Trigonal InGa4Al2As7 from first principles

InGa4Al2As7 was modelled from InGa4Al2P7 (R3m; itself made from GaP by substitution) by replacing P by As.

Structure relaxed by r2SCAN in a DFT program. Also run on that structure: the hybrid HSE06.

Computing times, on virtual CPUs of a shared AMD EPYC server
Method | k-points | One run
r2SCAN | 7×7×7 | 2.6 min on 2 CPUs
HSE06 | 4×4×4 | 74 s on 4 CPUs
PBE0+SOC | 4×4×4 | 5 min on 16 CPUs
One run is the wall time to compute the 14-atom cell from scratch, at fixed geometry with those k-points, plus any analysis of its bands, orbitals and charges, which differs between methods.

For the thermal conductivity, force constants were fitted to randomly displaced supercells, with k-meshes of their own, for the phonons' Boltzmann equation with three-phonon, four-phonon and isotope scattering. The crystal is perfect, ordered and at its 0 K volume, and conduction and scattering by electrons are left out. With r2SCAN or PBEsol, half of about 90 measured crystals came within a fifth and nine in ten within a factor of 2, not counting the softest and most anharmonic, for which no value is given. Where no program gave Born charges under r2SCAN, PBEsol's were used, which in eleven tests changed a value by up to 4%. A random alloy can conduct several times less than an ordered one, and tens of times less if its masses differ widely. A learned potential lacks long-range dipole forces, and is typically 10 to 25% from DFT.

data_InGa4Al2As7
_symmetry_space_group_name_H-M 'R3m'
_symmetry_Int_Tables_number 160
_cell_length_a 4.052
_cell_length_b 4.052
_cell_length_c 69.631
_cell_angle_alpha 90
_cell_angle_beta 90
_cell_angle_gamma 120
loop_
_atom_site_label
_atom_site_fract_x
_atom_site_fract_y
_atom_site_fract_z
Al1 0 0 0.1432
Al2 0 0 0.2836
As1 0 0 0.0382
As2 0 0 0.7516
As3 0 0 0.4652
As4 0 0 0.1785
As5 0 0 0.892
As6 0 0 0.6055
As7 0 0 0.3186
Ga1 0 0 0.7164
Ga2 0 0 0.4298
Ga3 0 0 0.8568
Ga4 0 0 0.5702
In1 0 0 0.0004

At 0 K, r2SCAN finds no imaginary vibration at the zone centre.

Property | Method and value
Band gap (eV) | r2SCAN gives 0.78, HSE06 gives 1.16
Formation energy (eV/atom) | r2SCAN gives −0.482
Volume per atom (Å³) | r2SCAN gives 23.57
Mean lattice thermal conductivity at 300 K (W/(m K)) | r2SCAN gives 22.1

In r2SCAN the gap is direct; the valence edge is mainly As p; the conduction edge is mainly Ga s and As s. PBEsol in a DFT program disagrees on the band gap, giving 0.27 eV. PBE0 typically makes a semiconductor's gap 0.5 eV too wide. The hybrid PBE0+SOC in a DFT program disagrees on the band gap, giving 1.65 eV.